Relaxed structures: Zr2In2C

In Zr2In2C, every Zr atom was replaced by Sc, Hf or Ta. Each began in the structure of Zr2In2C, and the atoms and the lattice relaxed within its symmetry.

Zr2In2C (R-3m), relaxed in PBEsol:
{"group": "R-3m", "cell": {"a": 3.334, "c": 30.568}, "sites": [["C", "3a", 0, 0, 0], ["In", "6c", 0, 0, 0.4542], ["Zr", "6c", 0, 0, 0.2933]]}

Zr2In2C (R-3m), relaxed in r2SCAN+SOC:
{"group": "R-3m", "cell": {"a": 3.37, "c": 30.743}, "sites": [["C", "3a", 0, 0, 0], ["In", "6c", 0, 0, 0.4543], ["Zr", "6c", 0, 0, 0.2933]]}

Sc2In2C (R-3m), unstable to distortion according to a learned potential, relaxed in PBEsol:
{"group": "R-3m", "cell": {"a": 3.321, "c": 30.831}, "sites": [["C", "3a", 0, 0, 0], ["In", "6c", 0, 0, 0.4542], ["Sc", "6c", 0, 0, 0.2943]]}

Sc2In2C (R-3m), unstable to distortion according to a learned potential, relaxed in r2SCAN+SOC:
{"group": "R-3m", "cell": {"a": 3.36, "c": 30.973}, "sites": [["C", "3a", 0, 0, 0], ["In", "6c", 0, 0, 0.4544], ["Sc", "6c", 0, 0, 0.2942]]}

Hf2In2C (R-3m), relaxed in r2SCAN+SOC:
{"group": "R-3m", "cell": {"a": 3.327, "c": 30.33}, "sites": [["C", "3a", 0, 0, 0], ["Hf", "6c", 0, 0, 0.2936], ["In", "6c", 0, 0, 0.4539]]}

Ta2In2C (R-3m), relaxed in PBEsol:
{"group": "R-3m", "cell": {"a": 3.158, "c": 29.789}, "sites": [["C", "3a", 0, 0, 0], ["In", "6c", 0, 0, 0.453], ["Ta", "6c", 0, 0, 0.2935]]}

Ta2In2C (R-3m), relaxed in r2SCAN+SOC:
{"group": "R-3m", "cell": {"a": 3.175, "c": 29.94}, "sites": [["C", "3a", 0, 0, 0], ["In", "6c", 0, 0, 0.453], ["Ta", "6c", 0, 0, 0.2934]]}

Ta2In2C (R-3m), held on the lattice of Zr2In2C, relaxed in r2SCAN:
{"group": "R-3m", "cell": {"a": 3.371, "c": 30.758}, "sites": [["C", "3a", 0, 0, 0], ["In", "6c", 0, 0, 0.4503], ["Ta", "6c", 0, 0, 0.2968]]}

Ta2In2C (R-3m), held on the lattice of Zr2In2C, relaxed in PBEsol:
{"group": "R-3m", "cell": {"a": 3.334, "c": 30.568}, "sites": [["C", "3a", 0, 0, 0], ["In", "6c", 0, 0, 0.4506], ["Ta", "6c", 0, 0, 0.2963]]}

Ta2In2C (R-3m), held on the lattice of Zr2In2C, relaxed in r2SCAN+SOC:
{"group": "R-3m", "cell": {"a": 3.37, "c": 30.743}, "sites": [["C", "3a", 0, 0, 0], ["In", "6c", 0, 0, 0.4504], ["Ta", "6c", 0, 0, 0.2967]]}
